Crystal record: CsK2YNb2O8 (P-3m1)

CsK2YNb2O8 was built from K3LuV2O8 (P-3m1) by replacing V by Nb, then replacing Lu by Y, then replacing 33.3% of the K by Cs in an ordered pattern.

Method
The geometry is from r2SCAN (our DFT code, 500 eV cutoff) under symmetry constraints. Single-point runs followed with the hybrid HSE06 (our DFT code). Values from PBEsol (our DFT code) follow a separate relaxation.

Computing times, on virtual CPUs of a shared AMD EPYC server
Method | k-points | One run
r2SCAN (our DFT code) | 5×5×4 | 44 s on 1 CPU
PBEsol (our DFT code) | 5×5×4 | 27 s on 1 CPU
r2SCAN+D3(BJ) (our DFT code) | 5×5×4 | 30 s on 1 CPU
mTASK (VASP) | 5×5×4 | not given
DD-r2SCANH (VASP) | 3×3×2 | not given
HSE06 (our DFT code) | 3×3×2 | 53 s on 1 CPU
HSE06+BSE (VASP) | 4×4×3 | not given
One run is the wall time to compute the 14-atom cell from scratch, at fixed geometry with those k-points, plus any analysis of its bands, orbitals and charges, which differs between methods. One run of DD-r2SCANH (VASP) leaves out the run for its permittivity. The time of a method with +BSE in its name includes its semilocal bands and screening, but not the run whose gap it borrows.

Structure
The crystal is trigonal (P-3m1). Its primitive cell in extended XYZ format, in Å:
14
Lattice="6.1698 0 0 -3.0849 5.3432 0 0 0 7.831" pbc="T T T"
O 0 3.562 7.735
O 3.085 1.781 0.096
O -1.503 4.43 5.244
O 4.588 0.913 2.587
O 0 1.827 5.244
O 3.085 3.516 2.587
O 1.503 4.43 5.244
O 1.582 0.913 2.587
Cs 0 0 0
K 0 3.562 2.483
K 3.085 1.781 5.348
Nb 0 3.562 5.938
Nb 3.085 1.781 1.893
Y 0 0 3.915

Properties
Property | Method and value
Band gap (eV) | r2SCAN gives 4.90, HSE06 gives 5.96, PBEsol gives 4.37
Formation energy (eV/atom) | r2SCAN gives −2.856, PBEsol gives −2.666
Volume per atom (Å³) | r2SCAN gives 18.44, PBEsol gives 18.18
Mean static permittivity | r2SCAN gives 10.1, PBEsol gives 11.5
Bulk modulus (GPa) | PBEsol gives 44
Harmonic-mean electron mass (m_e) | r2SCAN gives 1.024, PBEsol gives 0.981

In r2SCAN the gap is indirect; the valence edge is mainly O p; the conduction edge is mainly Nb d and Y d. The hybrid DD-r2SCANH in the program VASP disagrees on the band gap, giving 7.75 eV. Excitons were added by the Bethe-Salpeter equation (HSE06+BSE, in VASP), on PBEsol bands moved rigidly to the gap of HSE06. In tests, such excitons' binding energies lay up to 35% above those of published calculations. The ions are held still. In a polar crystal their screening weakens the real binding, at times severalfold if it is well under 1 eV. The equation's k-mesh and limited bands can put its refractive index 5% off, or 10% near the absorption edge. HSE06's gap is often 1 to 3 eV too narrow in a wide-gap crystal, and about 1 eV in a thin film, which puts the excitons too low by as much, and an index up to 15% too high. In HSE06+BSE, the lowest direct exciton's binding energy is 1.70 eV, the lowest bright exciton's energy is 4.40 eV and the mean refractive index at 589 nm is 1.88. The binding energy counts from the smallest direct gap, and that exciton is dark or weak.

Stability
At 0 K, r2SCAN finds it unstable, with imaginary vibration at the zone centre (down to 48i cm⁻¹).